Relaxed structures: CoPtNi2Si4

In CoPtNi2Si4, every Ni atom was replaced by Pd or Ir. Each began in the structure of CoPtNi2Si4, and the atoms and the lattice relaxed within its symmetry.

CoPtNi2Si4 (Pm), relaxed in PBE (VASP):
{"group": "Pm", "cell": {"a": 5.24, "b": 3.379, "c": 5.831, "beta": 90.15}, "sites": [["Co", "1a", 0.0046, 0, 0.1971], ["Ni", "1a", 0.5117, 0, 0.3078], ["Ni", "1b", 0.4971, 0.5, 0.6878], ["Pt", "1b", 0.9967, 0.5, 0.8092], ["Si", "1a", 0.1855, 0, 0.5603], ["Si", "1a", 0.6695, 0, 0.9313], ["Si", "1b", 0.3148, 0.5, 0.0999], ["Si", "1b", 0.8201, 0.5, 0.4066]]}

CoPtNi2Si4 (Pm), relaxed in TPSS (VASP):
{"group": "Pm", "cell": {"a": 5.207, "b": 3.344, "c": 5.776, "beta": 90.24}, "sites": [["Co", "1a", 0.006, 0, 0.1948], ["Ni", "1a", 0.5142, 0, 0.3108], ["Ni", "1b", 0.4954, 0.5, 0.6852], ["Pt", "1b", 0.9951, 0.5, 0.8111], ["Si", "1a", 0.1849, 0, 0.5594], ["Si", "1a", 0.6657, 0, 0.9312], ["Si", "1b", 0.3168, 0.5, 0.1017], ["Si", "1b", 0.8218, 0.5, 0.4059]]}

CoPtPd2Si4 (Pm), relaxed in PBE (VASP):
{"group": "Pm", "cell": {"a": 5.511, "b": 3.448, "c": 6.007, "beta": 90.52}, "sites": [["Co", "1a", 0.0048, 0, 0.8038], ["Pd", "1a", 0.5069, 0, 0.6942], ["Pd", "1b", 0.5007, 0.5, 0.3075], ["Pt", "1b", 0.9971, 0.5, 0.1878], ["Si", "1a", 0.1645, 0, 0.4397], ["Si", "1a", 0.6917, 0, 0.0665], ["Si", "1b", 0.2959, 0.5, 0.9071], ["Si", "1b", 0.8384, 0.5, 0.5935]]}

CoPtIr2Si4 (Pm), relaxed in PBE (VASP):
{"group": "Pm", "cell": {"a": 5.423, "b": 3.383, "c": 6.142, "beta": 90.11}, "sites": [["Co", "1a", 0.0018, 0, 0.2115], ["Ir", "1a", 0.5035, 0, 0.295], ["Ir", "1b", 0.5, 0.5, 0.6988], ["Pt", "1b", 0.9983, 0.5, 0.8069], ["Si", "1a", 0.1801, 0, 0.5603], ["Si", "1a", 0.6779, 0, 0.9362], ["Si", "1b", 0.3162, 0.5, 0.0775], ["Si", "1b", 0.8222, 0.5, 0.4137]]}

CoPtIr2Si4 (Pm), relaxed in TPSS (VASP):
{"group": "Pm", "cell": {"a": 5.406, "b": 3.332, "c": 6.124, "beta": 90.05}, "sites": [["Co", "1a", 0.004, 0, 0.2086], ["Ir", "1a", 0.5054, 0, 0.2966], ["Ir", "1b", 0.4981, 0.5, 0.6979], ["Pt", "1b", 0.9963, 0.5, 0.809], ["Si", "1a", 0.1785, 0, 0.5583], ["Si", "1a", 0.6766, 0, 0.9382], ["Si", "1b", 0.3161, 0.5, 0.0767], ["Si", "1b", 0.8249, 0.5, 0.4147]]}

CoPtPd2Si4 (Pm), held on the lattice of CoPtNi2Si4, relaxed in PBE (VASP):
{"group": "Pm", "cell": {"a": 5.24, "b": 3.379, "c": 5.831, "beta": 90.15}, "sites": [["Co", "1a", 0.0101, 0, 0.1923], ["Pd", "1a", 0.5131, 0, 0.3111], ["Pd", "1b", 0.4939, 0.5, 0.6894], ["Pt", "1b", 0.9918, 0.5, 0.8143], ["Si", "1a", 0.1613, 0, 0.5619], ["Si", "1a", 0.6821, 0, 0.9335], ["Si", "1b", 0.3035, 0.5, 0.095], ["Si", "1b", 0.8442, 0.5, 0.4025]]}
